Relaxed structures: Ag2ZnO4

In Ag2ZnO4, one Zn atom in 4 was replaced by B or Ga. All runs used one cell of 28 atoms, in which the atoms and the lattice relaxed.

Ag2ZnO4 (I41/amd), relaxed in PBEsol:
{"group": "I4_1/amd", "origin": 2, "cell": {"a": 5.789, "c": 10.881}, "sites": [["Ag", "8d", 0, 0, 0.5], ["O", "16h", 0, 0.0125, 0.2382], ["Zn", "4a", 0, 0.25, 0.875]]}

B substituting for Zn in Ag2ZnO4 (I41/amd), 1 in 4, spin-polarized, relaxed in PBEsol:
{"group": "C222", "cell": {"a": 8.063, "b": 10.789, "c": 8.113}, "sites": [["Ag", "8l", 0.1155, 0.1156, 0.6386], ["Ag", "8l", 0.1373, 0.3824, 0.886], ["B", "2a", 0, 0, 0], ["O", "8l", 0.1085, 0.0799, 0.8922], ["O", "8l", 0.109, 0.3551, 0.1271], ["O", "8l", 0.1274, 0.1359, 0.393], ["O", "8l", 0.1388, 0.3962, 0.6419], ["Zn", "2c", 0, 0.5, 0.5], ["Zn", "4k", 0.25, 0.25, 0.2596]]}

Ga substituting for Zn in Ag2ZnO4 (I41/amd), 1 in 4, spin-polarized, relaxed in PBEsol:
{"group": "C222", "cell": {"a": 8.219, "b": 10.816, "c": 8.22}, "sites": [["Ag", "8l", 0.1238, 0.1232, 0.6265], ["Ag", "8l", 0.1262, 0.3766, 0.8765], ["Ga", "2a", 0, 0, 0], ["O", "8l", 0.1165, 0.3595, 0.1195], ["O", "8l", 0.1193, 0.1379, 0.3836], ["O", "8l", 0.1273, 0.1055, 0.8731], ["O", "8l", 0.1332, 0.3898, 0.6337], ["Zn", "2c", 0, 0.5, 0.5], ["Zn", "4k", 0.25, 0.25, 0.2531]]}
